Tetragonal CaRh2GeP from first principles

The starting structure is a calculated one from the Open Quantum Materials Database.

Structure relaxed by r2SCAN in our DFT code. Also run on that structure: the hybrid HSE06 (our DFT code). Relaxed separately: PBEsol (our DFT code) and the machine-learned potential SevenNet-0.

Computing times, on virtual CPUs of a shared AMD EPYC server
Method | k-points | One run
r2SCAN (our DFT code) | 10×10×10 | 57 s on 1 CPU
r2SCAN (VASP) | 10×10×10 | not given
PBEsol (our DFT code) | 10×10×10 | 37 s on 1 CPU
MS0 (VASP) | 10×10×10 | not given
r2SCAN+D3(BJ) (our DFT code) | 10×10×10 | 33 s on 1 CPU
HSE06 (our DFT code) | 10×10×10 | 65 s on 8 CPUs
SevenNet-0 | n/a | under 1 s on 1 CPU
One run is the wall time to compute the 5-atom cell from scratch, at fixed geometry with those k-points, plus any analysis of its bands, orbitals and charges, which differs between methods.

The formation energy's elemental references include orthorhombic P. HSE06 tends to make a metal's bands too wide and its moments too large, so a GGA is often nearer to measurement. The density of states is a broadened average over interpolated bands, and can be 20% or more from the value at the Fermi level itself.

Tetragonal, I4mm (No. 107), with a = 4.056 Å, c = 10.179 Å
P 2a (0, 0, 0.3756)
Ca 2a (0, 0, 0.9992)
Ge 2a (0, 0, 0.6215)
Rh 4b (0, 1/2, 0.2591)

Formation energy (eV/atom): r2SCAN gives −0.987, PBEsol gives −0.958, SevenNet-0 gives −0.924
Volume per atom (Å³): r2SCAN gives 16.75, PBEsol gives 16.43, SevenNet-0 gives 17.34
Bulk modulus (GPa): PBEsol gives 129, SevenNet-0 gives 106
Density of states at E_F (states/eV per atom): r2SCAN gives 0.50, HSE06 gives 0.33, PBEsol gives 0.51
Shear modulus (GPa): PBEsol gives 68, SevenNet-0 gives 25
Debye temperature from elasticity (K): PBEsol gives 405, SevenNet-0 gives 253
Highest phonon at Γ (cm⁻¹): PBEsol gives 370, SevenNet-0 gives 287

It has no band gap in r2SCAN. It has none in HSE06 either.

At 0 K, PBEsol finds no imaginary vibration at the zone centre.